Hf3Ni2Si3Ge (Cm)

Hf3Ni2Si3Ge was modelled from Hf3Ni2Si4 (C2/m) by replacing 25% of the Si by Ge in an ordered pattern.

How was it computed?
Structure relaxed by r2SCAN in a DFT program. Relaxed separately: the hybrid HSE06 and the machine-learned potential PET-OMat-S.

Computing times, on virtual CPUs of a shared AMD EPYC server
Method | k-points | One run
r2SCAN | 9×9×4 | 2.9 min on 1 CPU
HSE06 | 9×9×4 | 2.5 min on 8 CPUs
PET-OMat-S | n/a | under 1 s on 1 CPU
One run is the wall time to compute the 9-atom cell from scratch, at fixed geometry with those k-points, plus any analysis of its bands, orbitals and charges, which differs between methods.

The properties listed below are for a state with no moment on Ni. HSE06 tends to make a metal's bands too wide and its moments too large, so a GGA is often nearer to measurement. The density of states is a broadened average over interpolated bands, and can be 20% or more from the value at the Fermi level itself.

Where are the atoms?
The crystal is monoclinic (Cm). Its primitive cell in POSCAR format:
Hf3Ni2Si3Ge
1.0
4.797 -1.9716 -0.011
4.797 1.9716 -0.011
-2.5245 0 7.2047
Ge Si Ni Hf
1 3 2 3
Direct
0.094 0.094 0.4163
0.8996 0.8996 0.5849
0.2794 0.2794 0.9324
0.7205 0.7205 0.0663
0.339 0.339 0.678
0.6704 0.6704 0.326
0.9992 0.9992 0.996
0.3679 0.3679 0.3063
0.63 0.63 0.6939

What does the calculation predict?
Property | Method and value
Formation energy (eV/atom) | r2SCAN gives −0.744, HSE06 gives −0.784, PET-OMat-S gives −0.719
Volume per atom (Å³) | r2SCAN gives 15.13, HSE06 gives 15.17, PET-OMat-S gives 15.36
Bulk modulus (GPa) | PET-OMat-S gives 160
Density of states within 0.4 eV of E_F (states/eV per atom) | r2SCAN gives 0.34, HSE06 gives 0.26

It has no band gap in r2SCAN, and the states at the Fermi level are mainly Hf d and Ni d. It has none in HSE06 either.

What is known of its stability?
At 0 K, PET-OMat-S finds no imaginary vibration in a supercell of 72 atoms. Its r2SCAN energy of mixing from Hf3Ni2Si4 and Hf3Ni2Ge4 in the C2/m structure is −4 meV/atom.